CaRh2GaSi (I4mm)

The starting structure is a calculated one from the Open Quantum Materials Database.

How was it computed?
Structure relaxed by r2SCAN in our DFT code. Also run on that structure: the hybrid HSE06 (our DFT code). Relaxed separately: PBEsol (our DFT code) and the machine-learned potential SevenNet-l3i5.

Computing times, on virtual CPUs of a shared AMD EPYC server
Method | k-points | One run
r2SCAN (our DFT code) | 10×10×10 | 62 s on 1 CPU
r2SCAN (VASP) | 10×10×10 | not given
PBEsol (our DFT code) | 10×10×10 | 42 s on 1 CPU
MS0 (VASP) | 10×10×10 | not given
r2SCAN+D3(BJ) (our DFT code) | 10×10×10 | 42 s on 1 CPU
HSE06 (our DFT code) | 10×10×10 | 2 min on 8 CPUs
SevenNet-l3i5 | n/a | under 1 s on 1 CPU
One run is the wall time to compute the 5-atom cell from scratch, at fixed geometry with those k-points, plus any analysis of its bands, orbitals and charges, which differs between methods.

HSE06 tends to make a metal's bands too wide and its moments too large, so a GGA is often nearer to measurement. The density of states is a broadened average over interpolated bands, and can be 20% or more from the value at the Fermi level itself.

Where are the atoms?
The crystal is tetragonal (I4mm). Its primitive cell in extended XYZ format, in Å:
5
Lattice="0 4.1498 0 4.1498 0 0 2.0749 2.0749 -5.0416" pbc="T T T"
Si 4.15 4.15 -3.684
Ca 2.075 2.075 -5.04
Ga 2.075 2.075 -1.251
Rh 2.075 4.15 -2.599
Rh 4.15 2.075 -2.599

What does the calculation predict?
Property | r2SCAN | HSE06 | PBEsol | SevenNet-l3i5
Formation energy (eV/atom) | −0.928 | n/a | −0.870 | −0.869
Volume per atom (Å³) | 17.36 | n/a | 17.06 | 17.78
Bulk modulus (GPa) | n/a | n/a | 116 | 108
Density of states at E_F (states/eV per atom) | 0.39 | 0.32 | 0.41 | n/a
Shear modulus (GPa) | n/a | n/a | 58 | 37
Debye temperature from elasticity (K) | n/a | n/a | 378 | 306
Highest phonon at Γ (cm⁻¹) | n/a | n/a | 377 | 351

It has no band gap in r2SCAN. It has none in HSE06 either.

What is known of its stability?
At 0 K, PBEsol finds no imaginary vibration at the zone centre.